Relaxed structures: Zr2VSe6

In Zr2VSe6, a fraction x of the Zr atoms was replaced by Hf. Every composition used one cell of 9 atoms with 2 of these sites, and the atoms and the lattice relaxed.

Zr2VSe6 (R-3), spin-polarized, relaxed in r2SCAN+D3(BJ) (VASP):
{"group": "R-3", "cell": {"a": 6.354, "c": 18.199}, "sites": [["Se", "18f", 0.0007, 0.6819, 0.0857], ["V", "3a", 0, 0, 0], ["Zr", "6c", 0, 0, 0.333]]}

Zr2VSe6 (R-3), spin-polarized, relaxed in rev-vdW-DF2 (VASP):
{"group": "R-3", "cell": {"a": 6.304, "c": 18.223}, "sites": [["Se", "18f", 0.0007, 0.6829, 0.0872], ["V", "3a", 0, 0, 0], ["Zr", "6c", 0, 0, 0.3331]]}

Zr2VSe6 (R-3), spin-polarized, relaxed in LDA (SIESTA):
{"group": "R-3", "cell": {"a": 6.197, "c": 17.588}, "sites": [["Se", "18f", 0.0008, 0.683, 0.09], ["V", "3a", 0, 0, 0], ["Zr", "6c", 0, 0, 0.3331]]}

HfZrVSe6 (R3), spin-polarized, relaxed in LDA (SIESTA):
{"group": "R3", "cell": {"a": 6.176, "c": 17.584}, "sites": [["Hf", "3a", 0, 0, 0.3331], ["Se", "9b", 0.0027, 0.6824, 0.9104], ["Se", "9b", 0.0042, 0.321, 0.0896], ["V", "3a", 0, 0, 0], ["Zr", "3a", 0, 0, 0.6669]]}

Hf2VSe6 (R-3), spin-polarized, relaxed in rev-vdW-DF2 (VASP):
{"group": "R-3", "cell": {"a": 6.275, "c": 18.273}, "sites": [["Hf", "6c", 0, 0, 0.333], ["Se", "18f", 0.0007, 0.3205, 0.0863], ["V", "3a", 0, 0, 0]]}

Hf2VSe6 (R-3), spin-polarized, relaxed in LDA (SIESTA):
{"group": "R-3", "cell": {"a": 6.155, "c": 17.592}, "sites": [["Hf", "6c", 0, 0, 0.3331], ["Se", "18f", 0.0008, 0.3209, 0.0892], ["V", "3a", 0, 0, 0]]}
